Relaxed structures: ZrI2Cl

The amount of F in ZrI2Cl was varied, by putting it in place of one Cl atom in cells of 32 and 16 atoms. In each cell the atoms and the lattice relaxed.

ZrI2Cl (Amm2), relaxed in rVV10:
{"group": "Amm2", "cell": {"a": 6.38, "b": 12.19, "c": 7.257}, "sites": [["Cl", "4e", 0.5, 0.1446, 0.1506], ["I", "2a", 0, 0, 0.3395], ["I", "2b", 0.5, 0, 0.6589], ["I", "4d", 0, 0.1758, 0.8444], ["Zr", "4c", 0.2563, 0, 0.0012]]}

ZrI2Cl (Amm2), relaxed in r2SCAN+D3(BJ)-ATM:
{"group": "Amm2", "cell": {"a": 6.431, "b": 12.39, "c": 7.352}, "sites": [["Cl", "4e", 0.5, 0.1414, 0.1475], ["I", "2a", 0, 0, 0.3249], ["I", "2b", 0.5, 0, 0.6651], ["I", "4d", 0, 0.1696, 0.853], ["Zr", "4c", 0.2689, 0, 0.9999]]}

F substituting for Cl in ZrI2Cl (Amm2), 12.5% F, relaxed in r2SCAN+D3(BJ):
32
Lattice="-6.367 0.0271 7.3546 -6.367 -0.0271 -7.3546 0 -12.4221 -0.0452" pbc="T T T"
I -6.255 -12.408 -4.939
I -6.367 -8.318 -4.763
I -6.368 -4.084 -4.781
Zr -8.07 -6.196 -3.692
Zr -4.664 -6.197 -3.691
Cl -9.551 -7.951 -2.609
Cl -3.184 -7.933 -2.578
Cl -9.551 -4.448 -2.598
Cl -3.184 -4.432 -2.622
I -9.551 -0.187 -2.488
I -3.184 -12.183 -2.394
I -6.368 -6.189 -1.29
I -6.534 -10.251 -1.071
I -6.227 -2.138 -1.117
Zr -4.852 -12.331 0.016
Zr -1.515 -12.331 0.016
Zr -11.165 -0.129 -0.034
Zr -7.936 -0.129 -0.034
F -9.551 -11.323 0.639
Cl -3.184 -10.619 1.035
Cl -9.551 -1.888 0.968
Cl -3.184 -1.586 1.095
I -9.551 -6.19 1.2
I -3.184 -6.169 1.198
I -6.479 -12.381 2.415
I -6.367 -8.291 2.592
I -6.366 -4.057 2.574
Zr -8.07 -6.17 3.664
Zr -4.664 -6.169 3.662
I -6.366 -6.162 6.065
I -6.507 -2.111 6.237
I -6.2 -10.224 6.284

F substituting for Cl in ZrI2Cl (Amm2), 12.5% F, relaxed in rVV10:
32
Lattice="-6.351 0.0313 7.2731 -6.351 -0.0313 -7.2731 0 -12.2455 -0.0526" pbc="T T T"
I -6.252 -12.232 -4.865
I -6.349 -8.272 -4.763
I -6.357 -3.967 -4.78
Zr -7.969 -6.116 -3.631
Zr -4.734 -6.115 -3.632
Cl -3.176 -4.34 -2.569
I -3.176 -11.982 -2.479
Cl -9.527 -7.878 -2.549
Cl -3.176 -7.855 -2.518
Cl -9.527 -4.36 -2.539
I -9.527 -0.16 -2.543
I -6.35 -6.105 -1.168
I -6.213 -2.153 -1.156
I -6.516 -10.059 -1.103
Zr -4.784 -12.159 -0.02
Zr -1.567 -12.159 -0.02
Zr -11.095 -0.13 -0.049
Zr -7.958 -0.13 -0.049
F -9.527 -11.099 0.685
Cl -3.176 -10.403 1.049
Cl -9.527 -1.917 1.013
Cl -3.176 -1.633 1.123
I -9.527 -6.096 1.156
I -3.176 -6.087 1.157
I -6.45 -12.2 2.408
I -6.353 -8.24 2.51
I -6.345 -3.936 2.493
Zr -7.968 -6.084 3.642
Zr -4.733 -6.085 3.643
I -6.352 -6.073 6.105
I -6.489 -2.121 6.117
I -6.186 -10.028 6.17

F substituting for Cl in ZrI2Cl (Amm2), 12.5% F, relaxed in r2SCAN+D3(BJ)-ATM:
32
Lattice="-6.3732 0.028 7.39 -6.3732 -0.028 -7.39 0 -12.4824 -0.0468" pbc="T T T"
I -6.259 -12.469 -4.974
I -6.374 -8.35 -4.782
I -6.374 -4.112 -4.798
Zr -8.078 -6.227 -3.713
Zr -4.668 -6.228 -3.711
Cl -9.56 -7.98 -2.629
Cl -3.187 -7.964 -2.6
Cl -9.56 -4.479 -2.619
Cl -3.187 -4.464 -2.64
I -9.56 -0.19 -2.49
I -3.187 -12.245 -2.393
I -6.374 -6.22 -1.309
I -6.54 -10.309 -1.071
I -6.232 -2.142 -1.114
Zr -4.858 -12.391 0.017
Zr -1.515 -12.391 0.017
Zr -11.177 -0.129 -0.035
Zr -7.943 -0.129 -0.035
F -9.56 -11.386 0.633
Cl -3.187 -10.68 1.035
Cl -9.56 -1.887 0.965
Cl -3.187 -1.583 1.099
I -9.56 -6.217 1.214
I -3.187 -6.198 1.213
I -6.488 -12.441 2.416
I -6.373 -8.322 2.608
I -6.372 -4.084 2.592
Zr -8.079 -6.2 3.679
Zr -4.668 -6.198 3.677
I -6.373 -6.192 6.081
I -6.207 -10.281 6.319
I -6.514 -2.113 6.276

F substituting for Cl in ZrI2Cl (Amm2), 25% F, relaxed in r2SCAN+D3(BJ):
16
Lattice="0 -0.0463 -7.386 -6.3047 6.2411 -3.6542 6.3047 6.2411 -3.6542" pbc="T T T"
I -0.176 8.4 -12.064
Zr 1.517 6.316 -10.993
Zr 4.788 6.316 -10.993
F -3.152 7.339 -10.332
Cl 3.152 8.053 -9.985
Cl 3.152 4.653 -9.91
I -6.224 6.277 -8.57
I -0.08 6.277 -8.57
I 0.176 2.159 -8.41
I -0.137 10.348 -8.398
I -3.152 6.048 -6.12
I 3.152 6.482 -6.036
I 0.137 4.107 -4.743
Zr -4.744 6.136 -3.667
Zr -1.561 6.136 -3.667
Cl -3.152 4.393 -2.619

F substituting for Cl in ZrI2Cl (Amm2), 25% F, relaxed in rVV10:
16
Lattice="0 -0.0523 -7.2926 -6.3144 6.1286 -3.6023 6.3144 6.1286 -3.6023" pbc="T T T"
I -0.171 8.28 -11.937
Zr 1.582 6.186 -10.86
Zr 4.733 6.186 -10.86
F -3.157 7.267 -10.119
Cl 3.157 7.971 -9.811
Cl 3.157 4.492 -9.705
I -6.245 6.159 -8.416
I -0.07 6.159 -8.416
I 0.171 2.151 -8.335
I -0.133 10.115 -8.327
I -3.157 5.974 -6.111
I 3.157 6.382 -6.046
I 0.133 3.987 -4.725
Zr -4.699 6.016 -3.616
Zr -1.615 6.016 -3.616
Cl -3.157 4.246 -2.507

F substituting for Cl in ZrI2Cl (Amm2), 25% F, relaxed in r2SCAN+D3(BJ)-ATM:
16
Lattice="0 -0.0491 -7.4216 -6.3109 6.269 -3.6697 6.3109 6.269 -3.6697" pbc="T T T"
I -0.178 8.427 -12.114
Zr 1.517 6.343 -11.044
Zr 4.794 6.343 -11.044
F -3.155 7.362 -10.388
Cl 3.155 4.681 -9.963
Cl 3.155 8.078 -10.037
I -6.229 6.303 -8.62
I -0.082 6.303 -8.62
I 0.178 2.158 -8.444
I -0.138 10.402 -8.427
I -3.155 6.07 -6.137
I 3.155 6.512 -6.051
I 0.138 4.133 -4.758
Zr -4.749 6.163 -3.683
Zr -1.562 6.163 -3.683
Cl -3.155 4.422 -2.635
